Relaxed structures: Mg4Se3S

Shear strain was applied to Mg4Se3S between [001] and [110]. The strain is the decrease of the right angle between them, in hundredths of a radian. Only the atoms relaxed in the strained cells.

Mg4Se3S (Pm-3m), relaxed in rev-vdW-DF2 (Quantum ESPRESSO):
{"group": "Pm-3m", "cell": {"a": 5.403}, "sites": [["Mg", "1a", 0, 0, 0], ["Mg", "3c", 0, 0.5, 0.5], ["S", "1b", 0.5, 0.5, 0.5], ["Se", "3d", 0, 0, 0.5]]}

Mg4Se3S (Pm-3m), relaxed in PBEsol (SIESTA):
{"group": "Pm-3m", "cell": {"a": 5.425}, "sites": [["Mg", "1a", 0, 0, 0], ["Mg", "3c", 0, 0.5, 0.5], ["S", "1b", 0.5, 0.5, 0.5], ["Se", "3d", 0, 0, 0.5]]}

Mg4Se3S (Pm-3m), +1.2% shear strain between [001] and [110], relaxed in PBE (VASP):
{"group": "C2/m", "cell": {"a": 7.691, "b": 7.691, "c": 5.438, "beta": 90.69}, "sites": [["Mg", "2c", 0, 0, 0.5], ["Mg", "2d", 0, 0.5, 0.5], ["Mg", "4e", 0.25, 0.25, 0], ["S", "2a", 0, 0, 0], ["Se", "2b", 0, 0.5, 0], ["Se", "4f", 0.25, 0.25, 0.5]]}

Mg4Se3S (Pm-3m), +1.2% shear strain between [001] and [110], relaxed in rev-vdW-DF2 (Quantum ESPRESSO):
{"group": "C2/m", "cell": {"a": 7.641, "b": 7.64, "c": 5.403, "beta": 90.69}, "sites": [["Mg", "2c", 0, 0, 0.5], ["Mg", "2d", 0, 0.5, 0.5], ["Mg", "4e", 0.25, 0.25, 0], ["S", "2a", 0, 0, 0], ["Se", "2b", 0, 0.5, 0], ["Se", "4f", 0.25, 0.25, 0.5]]}

Mg4Se3S (Pm-3m), +1.2% shear strain between [001] and [110], relaxed in PBEsol (SIESTA):
{"group": "C2/m", "cell": {"a": 7.672, "b": 7.672, "c": 5.425, "beta": 90.69}, "sites": [["Mg", "2c", 0, 0, 0.5], ["Mg", "2d", 0, 0.5, 0.5], ["Mg", "4e", 0.25, 0.25, 0], ["S", "2a", 0, 0, 0], ["Se", "2b", 0, 0.5, 0], ["Se", "4f", 0.25, 0.25, 0.5]]}

Mg4Se3S (Pm-3m), +2.4% shear strain between [001] and [110], relaxed in PBE (VASP):
{"group": "C2/m", "cell": {"a": 7.691, "b": 7.691, "c": 5.438, "beta": 91.38}, "sites": [["Mg", "2c", 0, 0, 0.5], ["Mg", "2d", 0, 0.5, 0.5], ["Mg", "4e", 0.25, 0.25, 0], ["S", "2b", 0, 0.5, 0], ["Se", "2a", 0, 0, 0], ["Se", "4f", 0.25, 0.25, 0.5]]}

Mg4Se3S (Pm-3m), +2.4% shear strain between [001] and [110], relaxed in rev-vdW-DF2 (Quantum ESPRESSO):
{"group": "C2/m", "cell": {"a": 7.641, "b": 7.64, "c": 5.403, "beta": 91.38}, "sites": [["Mg", "2c", 0, 0, 0.5], ["Mg", "2d", 0, 0.5, 0.5], ["Mg", "4e", 0.25, 0.25, 0], ["S", "2b", 0, 0.5, 0], ["Se", "2a", 0, 0, 0], ["Se", "4f", 0.25, 0.25, 0.5]]}

Mg4Se3S (Pm-3m), +2.4% shear strain between [001] and [110], relaxed in PBEsol (SIESTA):
{"group": "C2/m", "cell": {"a": 7.673, "b": 7.672, "c": 5.425, "beta": 91.38}, "sites": [["Mg", "2c", 0, 0, 0.5], ["Mg", "2d", 0, 0.5, 0.5], ["Mg", "4e", 0.25, 0.25, 0], ["S", "2b", 0, 0.5, 0], ["Se", "2a", 0, 0, 0], ["Se", "4f", 0.25, 0.25, 0.5]]}

Mg4Se3S (Pm-3m), +3.6% shear strain between [001] and [110], relaxed in PBE (VASP):
{"group": "C2/m", "cell": {"a": 7.692, "b": 7.691, "c": 5.439, "beta": 92.06}, "sites": [["Mg", "2c", 0, 0, 0.5], ["Mg", "2d", 0, 0.5, 0.5], ["Mg", "4e", 0.25, 0.25, 0], ["S", "2b", 0, 0.5, 0], ["Se", "2a", 0, 0, 0], ["Se", "4f", 0.25, 0.25, 0.5]]}

Mg4Se3S (Pm-3m), +3.6% shear strain between [001] and [110], relaxed in rev-vdW-DF2 (Quantum ESPRESSO):
{"group": "C2/m", "cell": {"a": 7.642, "b": 7.64, "c": 5.404, "beta": 92.06}, "sites": [["Mg", "2c", 0, 0, 0.5], ["Mg", "2d", 0, 0.5, 0.5], ["Mg", "4e", 0.25, 0.25, 0], ["S", "2b", 0, 0.5, 0], ["Se", "2a", 0, 0, 0], ["Se", "4f", 0.25, 0.25, 0.5]]}

Mg4Se3S (Pm-3m), +3.6% shear strain between [001] and [110], relaxed in PBEsol (SIESTA):
{"group": "C2/m", "cell": {"a": 7.673, "b": 7.672, "c": 5.426, "beta": 92.06}, "sites": [["Mg", "2c", 0, 0, 0.5], ["Mg", "2d", 0, 0.5, 0.5], ["Mg", "4e", 0.25, 0.25, 0], ["S", "2b", 0, 0.5, 0], ["Se", "2a", 0, 0, 0], ["Se", "4f", 0.25, 0.25, 0.5]]}
